Relaxed structures: Rb2RhF6

One point defect at a time was put into Rb2RhF6: Rb vacancy; Li interstitial. The perfect cell has 27 atoms. Its lattice was held, and the atoms relaxed.

Rb2RhF6 (P-3m1), spin-polarized, relaxed in r2SCAN+rVV10:
{"group": "P-3m1", "cell": {"a": 5.857, "c": 4.699}, "sites": [["F", "6i", 0.1577, 0.3154, 0.7739], ["Rb", "2d", "1/3", "2/3", 0.2876], ["Rh", "1a", 0, 0, 0]]}

A neutral Rb vacancy in Rb2RhF6 (P-3m1), 27-atom cell, spin-polarized, relaxed in r2SCAN:
{"group": "R3", "cell": {"a": 10.243, "c": 14.34}, "sites": [["F", "9b", 0.0007, 0.1824, 0.7428], ["F", "9b", 0.0013, 0.4871, 0.5918], ["F", "9b", 0.0064, 0.4953, 0.9278], ["F", "9b", 0.151, 0.4811, 0.0732], ["F", "9b", 0.1525, 0.3345, 0.5905], ["F", "9b", 0.1623, 0.4905, 0.7384], ["Rb", "3a", 0, 0, 0.2325], ["Rb", "3a", 0, 0, 0.9028], ["Rb", "9b", 0.0091, 0.6672, 0.1008], ["Rh", "9b", 0.0009, 0.3357, 0.3325]]}

A neutral Rb vacancy in Rb2RhF6 (P-3m1), 27-atom cell, spin-polarized, relaxed in PBEsol:
{"group": "R3", "cell": {"a": 10.209, "c": 14.454}, "sites": [["F", "9b", 0.0003, 0.1744, 0.7395], ["F", "9b", 0.0024, 0.4852, 0.5929], ["F", "9b", 0.0032, 0.4907, 0.2581], ["F", "9b", 0.0053, 0.186, 0.409], ["F", "9b", 0.1536, 0.4836, 0.7376], ["F", "9b", 0.162, 0.3413, 0.2601], ["Rb", "3a", 0, 0, 0.5654], ["Rb", "3a", 0, 0, 0.9035], ["Rb", "9b", 0.0044, 0.6818, 0.1015], ["Rh", "9b", 0.0048, 0.3363, 0.3323]]}

A neutral Rb vacancy in Rb2RhF6 (P-3m1), 27-atom cell, spin-polarized, relaxed in r2SCAN+rVV10:
{"group": "R3", "cell": {"a": 10.144, "c": 14.096}, "sites": [["F", "9b", 0.002, 0.488, 0.2576], ["F", "9b", 0.0047, 0.4957, 0.5928], ["F", "9b", 0.1516, 0.4837, 0.741], ["F", "9b", 0.1538, 0.4869, 0.077], ["F", "9b", 0.155, 0.3351, 0.2564], ["F", "9b", 0.1627, 0.4909, 0.407], ["Rb", "3a", 0, 0, 0.5701], ["Rb", "3a", 0, 0, 0.9015], ["Rb", "9b", 0.0077, 0.6679, 0.7658], ["Rh", "9b", 0.0013, 0.3315, 0.3326]]}

A neutral Li interstitial in Rb2RhF6 (P-3m1), 27-atom cell, spin-polarized, relaxed in r2SCAN:
{"group": "R-3", "cell": {"a": 10.243, "c": 14.34}, "sites": [["F", "18f", 0.0013, 0.1516, 0.0895], ["F", "18f", 0.0014, 0.1596, 0.753], ["F", "18f", 0.0023, 0.8443, 0.5738], ["Li", "3a", 0, 0, 0], ["Rb", "18f", 0.0012, 0.339, 0.927], ["Rh", "3b", 0, 0, 0.5], ["Rh", "6c", 0, 0, 0.1744]]}

A neutral Li interstitial in Rb2RhF6 (P-3m1), 27-atom cell, spin-polarized, relaxed in PBEsol:
{"group": "R-3", "cell": {"a": 10.209, "c": 14.454}, "sites": [["F", "18f", 0.0015, 0.1516, 0.0896], ["F", "18f", 0.0019, 0.1594, 0.754], ["F", "18f", 0.0026, 0.8436, 0.5731], ["Li", "3a", 0, 0, 0], ["Rb", "18f", 0.0001, 0.66, 0.0738], ["Rh", "3b", 0, 0, 0.5], ["Rh", "6c", 0, 0, 0.1736]]}

A neutral Li interstitial in Rb2RhF6 (P-3m1), 27-atom cell, spin-polarized, relaxed in r2SCAN+rVV10:
{"group": "R-3", "cell": {"a": 10.144, "c": 14.096}, "sites": [["F", "18f", 0.0012, 0.1613, 0.7513], ["F", "18f", 0.0012, 0.1533, 0.0896], ["F", "18f", 0.0021, 0.8428, 0.5748], ["Li", "3a", 0, 0, 0], ["Rb", "18f", 0.0013, 0.3381, 0.9263], ["Rh", "3b", 0, 0, 0.5], ["Rh", "6c", 0, 0, 0.1755]]}
